Relaxed structures: HfH2

Biaxial strain was applied to HfH2 in the (001) plane. Positive strain is tensile. The atoms and the rest of the lattice relaxed, so that the only stress is the imposed one.

HfH2 (I4/mmm), relaxed in RPBE (SIESTA):
{"group": "I4/mmm", "cell": {"a": 3.51, "c": 4.36}, "sites": [["H", "4d", 0, 0.5, 0.25], ["Hf", "2a", 0, 0, 0]]}

HfH2 (I4/mmm), -1.6% biaxial strain in the (001) plane, relaxed in PBEsol (our DFT code):
{"group": "I4/mmm", "cell": {"a": 3.411, "c": 4.332}, "sites": [["H", "4d", 0, 0.5, 0.25], ["Hf", "2a", 0, 0, 0]]}

HfH2 (I4/mmm), -1.6% biaxial strain in the (001) plane, relaxed in LDA (VASP):
{"group": "I4/mmm", "cell": {"a": 3.388, "c": 4.297}, "sites": [["H", "4d", 0, 0.5, 0.25], ["Hf", "2a", 0, 0, 0]]}

HfH2 (I4/mmm), -1.6% biaxial strain in the (001) plane, relaxed in r2SCAN (our DFT code):
{"group": "I4/mmm", "cell": {"a": 3.413, "c": 4.392}, "sites": [["H", "4d", 0, 0.5, 0.25], ["Hf", "2a", 0, 0, 0]]}

HfH2 (I4/mmm), -1.6% biaxial strain in the (001) plane, relaxed in RPBE (SIESTA):
{"group": "I4/mmm", "cell": {"a": 3.453, "c": 4.469}, "sites": [["H", "4d", 0, 0.5, 0.25], ["Hf", "2a", 0, 0, 0]]}

HfH2 (I4/mmm), -0.8% biaxial strain in the (001) plane, relaxed in PBEsol (our DFT code):
{"group": "I4/mmm", "cell": {"a": 3.438, "c": 4.278}, "sites": [["H", "4d", 0, 0.5, 0.25], ["Hf", "2a", 0, 0, 0]]}

HfH2 (I4/mmm), -0.8% biaxial strain in the (001) plane, relaxed in LDA (VASP):
{"group": "I4/mmm", "cell": {"a": 3.415, "c": 4.243}, "sites": [["H", "4d", 0, 0.5, 0.25], ["Hf", "2a", 0, 0, 0]]}

HfH2 (I4/mmm), -0.8% biaxial strain in the (001) plane, relaxed in r2SCAN (our DFT code):
{"group": "I4/mmm", "cell": {"a": 3.441, "c": 4.34}, "sites": [["H", "4d", 0, 0.5, 0.25], ["Hf", "2a", 0, 0, 0]]}

HfH2 (I4/mmm), -0.8% biaxial strain in the (001) plane, relaxed in RPBE (SIESTA):
{"group": "I4/mmm", "cell": {"a": 3.481, "c": 4.411}, "sites": [["H", "4d", 0, 0.5, 0.25], ["Hf", "2a", 0, 0, 0]]}

HfH2 (I4/mmm), +0.8% biaxial strain in the (001) plane, relaxed in PBEsol (our DFT code):
{"group": "I4/mmm", "cell": {"a": 3.494, "c": 4.187}, "sites": [["H", "4d", 0, 0.5, 0.25], ["Hf", "2a", 0, 0, 0]]}

HfH2 (I4/mmm), +0.8% biaxial strain in the (001) plane, relaxed in LDA (VASP):
{"group": "I4/mmm", "cell": {"a": 3.47, "c": 4.15}, "sites": [["H", "4d", 0, 0.5, 0.25], ["Hf", "2a", 0, 0, 0]]}

HfH2 (I4/mmm), +0.8% biaxial strain in the (001) plane, relaxed in r2SCAN (our DFT code):
{"group": "I4/mmm", "cell": {"a": 3.497, "c": 4.256}, "sites": [["H", "4d", 0, 0.5, 0.25], ["Hf", "2a", 0, 0, 0]]}

HfH2 (I4/mmm), +0.8% biaxial strain in the (001) plane, relaxed in RPBE (SIESTA):
{"group": "I4/mmm", "cell": {"a": 3.537, "c": 4.315}, "sites": [["H", "4d", 0, 0.5, 0.25], ["Hf", "2a", 0, 0, 0]]}

HfH2 (I4/mmm), +1.6% biaxial strain in the (001) plane, relaxed in PBEsol (our DFT code):
{"group": "I4/mmm", "cell": {"a": 3.522, "c": 4.142}, "sites": [["H", "4d", 0, 0.5, 0.25], ["Hf", "2a", 0, 0, 0]]}

HfH2 (I4/mmm), +1.6% biaxial strain in the (001) plane, relaxed in LDA (VASP):
{"group": "I4/mmm", "cell": {"a": 3.498, "c": 4.105}, "sites": [["H", "4d", 0, 0.5, 0.25], ["Hf", "2a", 0, 0, 0]]}

HfH2 (I4/mmm), +1.6% biaxial strain in the (001) plane, relaxed in r2SCAN (our DFT code):
{"group": "I4/mmm", "cell": {"a": 3.524, "c": 4.216}, "sites": [["H", "4d", 0, 0.5, 0.25], ["Hf", "2a", 0, 0, 0]]}

HfH2 (I4/mmm), +1.6% biaxial strain in the (001) plane, relaxed in RPBE (SIESTA):
{"group": "I4/mmm", "cell": {"a": 3.565, "c": 4.272}, "sites": [["H", "4d", 0, 0.5, 0.25], ["Hf", "2a", 0, 0, 0]]}

HfH2 (I4/mmm), +1.6% biaxial strain in the (001) plane, other dimensions held, relaxed in PBEsol (our DFT code):
{"group": "I4/mmm", "cell": {"a": 3.522, "c": 4.232}, "sites": [["H", "4d", 0, 0.5, 0.25], ["Hf", "2a", 0, 0, 0]]}

HfH2 (I4/mmm), +1.6% biaxial strain in the (001) plane, other dimensions held, relaxed in LDA (VASP):
{"group": "I4/mmm", "cell": {"a": 3.498, "c": 4.196}, "sites": [["H", "4d", 0, 0.5, 0.25], ["Hf", "2a", 0, 0, 0]]}

HfH2 (I4/mmm), +1.6% biaxial strain in the (001) plane, other dimensions held, relaxed in r2SCAN (our DFT code):
{"group": "I4/mmm", "cell": {"a": 3.524, "c": 4.296}, "sites": [["H", "4d", 0, 0.5, 0.25], ["Hf", "2a", 0, 0, 0]]}

HfH2 (I4/mmm), +1.6% biaxial strain in the (001) plane, other dimensions held, relaxed in RPBE (SIESTA):
{"group": "I4/mmm", "cell": {"a": 3.565, "c": 4.361}, "sites": [["H", "4d", 0, 0.5, 0.25], ["Hf", "2a", 0, 0, 0]]}
